Relaxed structures: AgGaSeTe

Superlattices of AgGaSeTe and AgGaSTe were built with (0001) interfaces. Each has n planes of Se and then n of S, and n was varied. Each stands free: its atoms and lattice relaxed, so the two kinds of layer share one in-plane lattice. The two pure crystals are given unstrained, in the same structure.

Ag2Ga2SeSTe2 (P3m1), 2 + 2 superlattice, unstable to distortion according to a learned potential, relaxed in PBEsol (GPAW):
{"group": "P3m1", "cell": {"a": 3.776, "c": 27.538}, "sites": [["Ag", "1b", "1/3", "2/3", 0.1208], ["Ag", "1b", "1/3", "2/3", 0.3667], ["Ag", "1b", "1/3", "2/3", 0.6209], ["Ag", "1b", "1/3", "2/3", 0.875], ["Ga", "1b", "1/3", "2/3", 0.0109], ["Ga", "1b", "1/3", "2/3", 0.2568], ["Ga", "1b", "1/3", "2/3", 0.5025], ["Ga", "1b", "1/3", "2/3", 0.7566], ["S", "1a", 0, 0, 0.0604], ["S", "1a", 0, 0, 0.3064], ["Se", "1a", 0, 0, 0.5568], ["Se", "1a", 0, 0, 0.8107], ["Te", "1c", "2/3", "1/3", 0.1891], ["Te", "1c", "2/3", "1/3", 0.435], ["Te", "1c", "2/3", "1/3", 0.6887], ["Te", "1c", "2/3", "1/3", 0.9427]]}
